Relaxed structures: BaPtZn

Films of BaPtZn with (11-20) faces were cut to different thicknesses. Each has the bulk's composition, and bare surfaces. The in-plane lattice was held at the bulk's, and all atoms relaxed.

BaPtZn (P63/mmc), relaxed in PBEsol:
{"group": "P6_3/mmc", "cell": {"a": 4.4, "c": 8.974}, "sites": [["Ba", "2a", 0, 0, 0], ["Pt", "2c", "1/3", "2/3", 0.25], ["Zn", "2d", "1/3", "2/3", 0.75]]}

The (11-20) surface of BaPtZn (P63/mmc), 4.4 Å film, relaxed in r2SCAN:
12
Lattice="9.1865 0 0 0 7.6799 0 0 0 15.2001" pbc="T T F"
Zn 2.297 0.01 6.06
Zn 6.89 7.67 6.06
Ba 0 3.84 6.535
Ba 4.593 3.84 6.535
Pt 2.297 1.925 7.606
Pt 6.89 1.915 7.594
Pt 2.297 5.765 7.594
Pt 6.89 5.755 7.606
Ba 0 0 8.665
Ba 4.593 0 8.665
Zn 2.297 3.849 9.141
Zn 6.89 3.83 9.141

The (11-20) surface of BaPtZn (P63/mmc), 4.4 Å film, relaxed in PBEsol:
12
Lattice="8.9736 0 0 0 7.6216 0 0 0 15.2001" pbc="T T F"
Zn 2.243 0.008 6.048
Zn 6.73 7.613 6.048
Ba 0 3.811 6.561
Ba 4.487 3.811 6.561
Pt 2.243 1.909 7.605
Pt 6.73 1.901 7.595
Pt 2.243 5.72 7.595
Pt 6.73 5.712 7.605
Ba 0 0 8.639
Ba 4.487 0 8.639
Zn 2.243 3.819 9.152
Zn 6.73 3.803 9.152

The (11-20) surface of BaPtZn (P63/mmc), 6.6 Å film, relaxed in r2SCAN:
18
Lattice="9.1865 0 0 0 7.6799 0 0 0 17.4002" pbc="T T F"
Ba 0 3.84 6.462
Ba 4.593 3.84 6.462
Zn 2.297 1.097 6.582
Zn 6.89 6.583 6.582
Pt 6.89 1.376 6.658
Pt 2.297 6.304 6.658
Ba 0 0 8.7
Ba 4.593 0 8.7
Pt 2.297 2.493 8.7
Zn 6.89 2.691 8.7
Zn 2.297 4.989 8.7
Pt 6.89 5.187 8.7
Pt 6.89 1.376 10.742
Pt 2.297 6.304 10.742
Zn 2.297 1.097 10.818
Zn 6.89 6.583 10.818
Ba 0 3.84 10.939
Ba 4.593 3.84 10.939

The (11-20) surface of BaPtZn (P63/mmc), 6.6 Å film, relaxed in PBEsol:
18
Lattice="8.9736 0 0 0 7.6216 0 0 0 17.4002" pbc="T T F"
Ba 0 3.811 6.497
Ba 4.487 3.811 6.497
Zn 2.243 1.088 6.575
Zn 6.73 6.534 6.575
Pt 6.73 1.376 6.658
Pt 2.243 6.245 6.658
Ba 0 0 8.7
Ba 4.487 0 8.7
Pt 2.243 2.466 8.7
Zn 6.73 2.671 8.7
Zn 2.243 4.951 8.7
Pt 6.73 5.155 8.7
Pt 6.73 1.376 10.742
Pt 2.243 6.245 10.742
Zn 2.243 1.088 10.826
Zn 6.73 6.534 10.826
Ba 0 3.811 10.903
Ba 4.487 3.811 10.903

The (11-20) surface of BaPtZn (P63/mmc), 8.8 Å film, relaxed in r2SCAN:
24
Lattice="9.1865 0 0 0 7.6799 0 0 0 19.6004" pbc="T T F"
Zn 2.297 1.034 6.429
Zn 6.89 6.646 6.429
Ba 0 3.84 6.506
Ba 4.593 3.84 6.506
Pt 6.89 1.44 6.762
Pt 2.297 6.24 6.762
Pt 2.297 2.539 8.486
Pt 6.89 5.141 8.486
Ba 0 0 8.561
Ba 4.593 0 8.561
Zn 6.89 2.619 8.932
Zn 2.297 5.061 8.932
Zn 2.297 1.221 10.668
Zn 6.89 6.459 10.668
Ba 0 3.84 11.04
Ba 4.593 3.84 11.04
Pt 6.89 1.301 11.114
Pt 2.297 6.379 11.114
Pt 2.297 2.4 12.838
Pt 6.89 5.28 12.838
Ba 0 0 13.094
Ba 4.593 0 13.094
Zn 6.89 2.806 13.172
Zn 2.297 4.874 13.172

The (11-20) surface of BaPtZn (P63/mmc), 8.8 Å film, relaxed in PBEsol:
24
Lattice="8.9736 0 0 0 7.6216 0 0 0 19.6004" pbc="T T F"
Zn 2.243 1.012 6.427
Zn 6.73 6.61 6.427
Ba 0 3.811 6.546
Ba 4.487 3.811 6.546
Pt 6.73 1.452 6.777
Pt 2.243 6.17 6.777
Pt 2.243 2.522 8.47
Pt 6.73 5.1 8.47
Ba 0 0 8.56
Ba 4.487 0 8.56
Zn 6.73 2.596 8.956
Zn 2.243 5.025 8.956
Zn 2.243 1.215 10.645
Zn 6.73 6.407 10.645
Ba 0 3.811 11.04
Ba 4.487 3.811 11.04
Pt 6.73 1.289 11.13
Pt 2.243 6.332 11.13
Pt 2.243 2.359 12.824
Pt 6.73 5.262 12.824
Ba 0 0 13.054
Ba 4.487 0 13.054
Zn 6.73 2.799 13.174
Zn 2.243 4.823 13.174
